ScHf5N4 (C2/m)

The starting structure is a calculated one from the Alexandria database (agm003658565).

VASP relaxed the cell in r2SCAN, with PBE PAW potentials (N, Sc_sv, Hf_pv), a 520 eV cutoff, Gaussian smearing of 0.1 eV. A copy was also relaxed with PBEsol (VASP) and the machine-learned potential PET-OMat-S.

Computing times, on virtual CPUs of a shared Intel Xeon server
Method | k-points | One run
r2SCAN (VASP) | 10×5×10 | not given
r2SCAN (GPAW) | 10×5×10 | 28 min on 8 CPUs
PBEsol (VASP) | 10×5×10 | not given
TM (VASP) | 10×5×10 | not given
PET-OMat-S | n/a | under 1 s on 1 CPU
One run is the wall time to compute the 10-atom cell from scratch, at fixed geometry with those k-points, plus any analysis of its bands, orbitals and charges, which differs between methods.

The density of states is a broadened average over interpolated bands, and can be 20% or more from the value at the Fermi level itself.

Formation energy (eV/atom): r2SCAN gives −1.653, PBEsol gives −1.632, PET-OMat-S gives −1.499
Volume per atom (Å³): r2SCAN gives 13.80, PBEsol gives 13.56, PET-OMat-S gives 13.97
Bulk modulus (GPa): PET-OMat-S gives 185
Density of states at E_F (states/eV per atom): r2SCAN gives 0.38, PBEsol gives 0.46

It has no band gap in r2SCAN, and the states at the Fermi level are mainly Hf d.

At 0 K, PET-OMat-S finds no imaginary vibration in a supercell of 80 atoms.

The crystal is monoclinic (C2/m). Its primitive cell in extended XYZ format, in Å:
10
Lattice="0 3.2229 0 -1.5948 0 6.2966 6.8008 -1.6115 -0.0065" pbc="T T T"
N 2.15 0 0.518
N 3.056 1.611 5.772
N 5.553 0 4.685
N -0.347 1.611 1.606
Sc 0 0 0
Hf -0.797 0 3.148
Hf 3.398 0 4.269
Hf 1.808 1.611 2.021
Hf 4.342 0 0.976
Hf 0.864 1.611 5.314